Relaxed structures: VTl2F4

In VTl2F4, a fraction x of the V atoms was replaced by Nb. Every composition used one cell of 14 atoms with 2 of these sites, and the atoms and the lattice relaxed.

VTl2F4 (I4/mmm), spin-polarized, relaxed in PBEsol (GPAW):
{"group": "I4/mmm", "cell": {"a": 4.044, "c": 14.315}, "sites": [["F", "4c", 0, 0.5, 0], ["F", "4e", 0, 0, 0.141], ["Tl", "4e", 0, 0, 0.3404], ["V", "2a", 0, 0, 0]]}

NbTl2F4 (Fmmm), relaxed in PBEsol (GPAW):
{"group": "Fmmm", "cell": {"a": 5.737, "b": 5.74, "c": 20.415}, "sites": [["F", "8e", 0.25, 0.25, 0], ["F", "8i", 0, 0, 0.0918], ["Nb", "4a", 0, 0, 0], ["Tl", "8i", 0, 0, 0.2792]]}
